Computed properties of Y4InCu3 (Im-3m)

Y4InCu3 was modelled from YCu (Pm-3m) by replacing 25% of the Cu by In in an ordered pattern.

r2SCAN: meta-GGA DFT (our DFT code), gave the structure
PBEsol: plane-wave DFT (VASP), relaxed for itself
SevenNet-l3i5: machine-learned potential, relaxed for itself
TPSS: meta-GGA DFT (VASP), at the r2SCAN geometry

Computing times, on virtual CPUs of a shared Intel Xeon (Granite Rapids) server
Method | k-points | One run
r2SCAN (our DFT code) | 8×8×8 | 91 s on 1 CPU
PBEsol (VASP) | 8×8×8 | not given
TPSS (VASP) | 8×8×8 | not given
SevenNet-l3i5 | n/a | under 1 s on 1 CPU
One run is the wall time to compute the 8-atom cell from scratch, at fixed geometry with those k-points, plus any analysis of its bands, orbitals and charges, which differs between methods.

The density of states is a broadened average over interpolated bands, and can be 20% or more from the value at the Fermi level itself.

data_Y4InCu3
_symmetry_space_group_name_H-M 'Im-3m'
_symmetry_Int_Tables_number 229
_cell_length_a 7.122
_cell_length_b 7.122
_cell_length_c 7.122
_cell_angle_alpha 90
_cell_angle_beta 90
_cell_angle_gamma 90
loop_
_atom_site_label
_atom_site_fract_x
_atom_site_fract_y
_atom_site_fract_z
In1 0 0 0
Cu1 0 0 0.5
Y1 0.25 0.25 0.25

At 0 K, SevenNet-l3i5 finds it unstable, with imaginary vibration at the zone centre (down to 27i cm⁻¹). Its r2SCAN energy of mixing from YCu and YIn in the Pm-3m structure is +47 meV/atom.

Property | r2SCAN | PBEsol | SevenNet-l3i5 | TPSS
Formation energy (eV/atom) | −0.289 | −0.250 | −0.276 | n/a
Volume per atom (Å³) | 22.58 | 21.81 | 22.90 | n/a
Bulk modulus (GPa) | 70 | 73 | 68 | n/a
Density of states within 0.4 eV of E_F (states/eV per atom) | 0.69 | 0.87 | n/a | 0.88
Shear modulus (GPa) | 39 | 38 | 25 | n/a
Debye temperature from elasticity (K) | 298 | 291 | 239 | n/a

It has no band gap in r2SCAN, and the states at the Fermi level are mainly Y d.